Relaxed structures: InGa5N6

In InGa5N6, every Ga atom was replaced by Al or Sc. Each began in the structure of InGa5N6, and the atoms and the lattice relaxed within its symmetry.

InAl5N6 (R3), relaxed in PBE (VASP):
{"group": "R3", "cell": {"a": 5.545, "c": 15.441}, "sites": [["Al", "3a", 0, 0, 0.0017], ["Al", "3a", 0, 0, 0.6635], ["Al", "9b", 0.0085, 0.3382, 0.4996], ["In", "3a", 0, 0, 0.3303], ["N", "3a", 0, 0, 0.1293], ["N", "3a", 0, 0, 0.4688], ["N", "3a", 0, 0, 0.789], ["N", "9b", 0.0367, 0.3374, 0.6229]]}

InSc5N6 (R3), held on the lattice of InGa5N6, relaxed in PBE (VASP):
{"group": "R3", "cell": {"a": 5.682, "c": 15.992}, "sites": [["In", "3a", 0, 0, 0.6615], ["N", "3a", 0, 0, 0.2111], ["N", "3a", 0, 0, 0.5305], ["N", "3a", 0, 0, 0.8759], ["N", "9b", 0.0024, 0.3303, 0.0424], ["Sc", "3a", 0, 0, 0.0011], ["Sc", "3a", 0, 0, 0.3378], ["Sc", "9b", 0.007, 0.3335, 0.8349]]}
